Relaxed structures: Rh2CuSi

In Rh2CuSi, one Rh atom in 16 was replaced by Ru or Pd. All runs used one cell of 32 atoms, in which the atoms and the lattice relaxed.

Rh2CuSi (Fm-3m), relaxed in r2SCAN:
{"group": "Fm-3m", "cell": {"a": 5.839}, "sites": [["Cu", "4a", 0, 0, 0], ["Rh", "8c", 0.25, 0.25, 0.25], ["Si", "4b", 0, 0, 0.5]]}

Rh2CuSi (Fm-3m), relaxed in PBEsol:
{"group": "Fm-3m", "cell": {"a": 5.823}, "sites": [["Cu", "4a", 0, 0, 0], ["Rh", "8c", 0.25, 0.25, 0.25], ["Si", "4b", 0, 0, 0.5]]}

Rh2CuSi (Fm-3m), relaxed in HSE06:
{"group": "Fm-3m", "cell": {"a": 5.828}, "sites": [["Cu", "4a", 0, 0, 0], ["Rh", "8c", 0.25, 0.25, 0.25], ["Si", "4b", 0, 0, 0.5]]}

Rh2CuSi (Fm-3m), relaxed in HISS:
{"group": "Fm-3m", "cell": {"a": 5.805}, "sites": [["Cu", "4a", 0, 0, 0], ["Rh", "8c", 0.25, 0.25, 0.25], ["Si", "4b", 0, 0, 0.5]]}

Ru substituting for Rh in Rh2CuSi (Fm-3m), 1 in 16, relaxed in r2SCAN:
{"group": "F-43m", "cell": {"a": 11.679}, "sites": [["Cu", "16e", 0.1251, 0.1251, 0.1251], ["Cu", "16e", 0.1252, 0.1252, 0.6252], ["Rh", "4b", 0, 0, 0.5], ["Rh", "4c", 0.25, 0.25, 0.25], ["Rh", "4d", 0.25, 0.25, 0.75], ["Rh", "24f", 0, 0, 0.2508], ["Rh", "24g", 0, 0.25, 0.25], ["Ru", "4a", 0, 0, 0], ["Si", "16e", 0.1237, 0.1237, 0.8763], ["Si", "16e", 0.1248, 0.1248, 0.3752]]}

Ru substituting for Rh in Rh2CuSi (Fm-3m), 1 in 16, relaxed in PBEsol:
{"group": "F-43m", "cell": {"a": 11.647}, "sites": [["Cu", "16e", 0.125, 0.125, 0.125], ["Cu", "16e", 0.1252, 0.1252, 0.6252], ["Rh", "4b", 0, 0, 0.5], ["Rh", "4c", 0.25, 0.25, 0.25], ["Rh", "4d", 0.25, 0.25, 0.75], ["Rh", "24f", 0, 0, 0.2507], ["Rh", "24g", 0.0001, 0.25, 0.25], ["Ru", "4a", 0, 0, 0], ["Si", "16e", 0.1239, 0.1239, 0.8761], ["Si", "16e", 0.1248, 0.1248, 0.3752]]}

Ru substituting for Rh in Rh2CuSi (Fm-3m), 1 in 16, relaxed in HSE06:
{"group": "F-43m", "cell": {"a": 11.656}, "sites": [["Cu", "16e", 0.1251, 0.1251, 0.1251], ["Cu", "16e", 0.1253, 0.1253, 0.6253], ["Rh", "4b", 0, 0, 0.5], ["Rh", "4c", 0.25, 0.25, 0.25], ["Rh", "4d", 0.25, 0.25, 0.75], ["Rh", "24f", 0, 0, 0.2509], ["Rh", "24g", 0, 0.25, 0.25], ["Ru", "4a", 0, 0, 0], ["Si", "16e", 0.1234, 0.1234, 0.8766], ["Si", "16e", 0.1248, 0.1248, 0.3752]]}

Pd substituting for Rh in Rh2CuSi (Fm-3m), 1 in 16, relaxed in r2SCAN:
{"group": "F-43m", "cell": {"a": 11.692}, "sites": [["Cu", "16e", 0.1246, 0.1246, 0.6246], ["Cu", "16e", 0.125, 0.125, 0.125], ["Pd", "4a", 0, 0, 0], ["Rh", "4b", 0, 0, 0.5], ["Rh", "4c", 0.25, 0.25, 0.25], ["Rh", "4d", 0.25, 0.25, 0.75], ["Rh", "24f", 0, 0, 0.2492], ["Rh", "24g", 0.0001, 0.25, 0.25], ["Si", "16e", 0.1249, 0.1249, 0.3751], ["Si", "16e", 0.1275, 0.1275, 0.8725]]}

Pd substituting for Rh in Rh2CuSi (Fm-3m), 1 in 16, relaxed in PBEsol:
{"group": "F-43m", "cell": {"a": 11.659}, "sites": [["Cu", "16e", 0.1247, 0.1247, 0.6247], ["Cu", "16e", 0.125, 0.125, 0.125], ["Pd", "4a", 0, 0, 0], ["Rh", "4b", 0, 0, 0.5], ["Rh", "4c", 0.25, 0.25, 0.25], ["Rh", "4d", 0.25, 0.25, 0.75], ["Rh", "24f", 0, 0, 0.2492], ["Rh", "24g", 0.0001, 0.25, 0.25], ["Si", "16e", 0.1249, 0.1249, 0.3751], ["Si", "16e", 0.1273, 0.1273, 0.8727]]}

Pd substituting for Rh in Rh2CuSi (Fm-3m), 1 in 16, relaxed in HSE06:
{"group": "F-43m", "cell": {"a": 11.671}, "sites": [["Cu", "16e", 0.1246, 0.1246, 0.6246], ["Cu", "16e", 0.125, 0.125, 0.125], ["Pd", "4a", 0, 0, 0], ["Rh", "4b", 0, 0, 0.5], ["Rh", "4c", 0.25, 0.25, 0.25], ["Rh", "4d", 0.25, 0.25, 0.75], ["Rh", "24f", 0, 0, 0.2492], ["Rh", "24g", 0, 0.25, 0.75], ["Si", "16e", 0.1249, 0.1249, 0.3751], ["Si", "16e", 0.1278, 0.1278, 0.8722]]}

Pd substituting for Rh in Rh2CuSi (Fm-3m), 1 in 16, relaxed in HISS:
{"group": "F-43m", "cell": {"a": 11.625}, "sites": [["Cu", "16e", 0.1246, 0.1246, 0.6246], ["Cu", "16e", 0.125, 0.125, 0.125], ["Pd", "4a", 0, 0, 0], ["Rh", "4b", 0, 0, 0.5], ["Rh", "4c", 0.25, 0.25, 0.25], ["Rh", "4d", 0.25, 0.25, 0.75], ["Rh", "24f", 0, 0, 0.2494], ["Rh", "24g", 0, 0.25, 0.75], ["Si", "16e", 0.1249, 0.1249, 0.3751], ["Si", "16e", 0.1279, 0.1279, 0.8721]]}
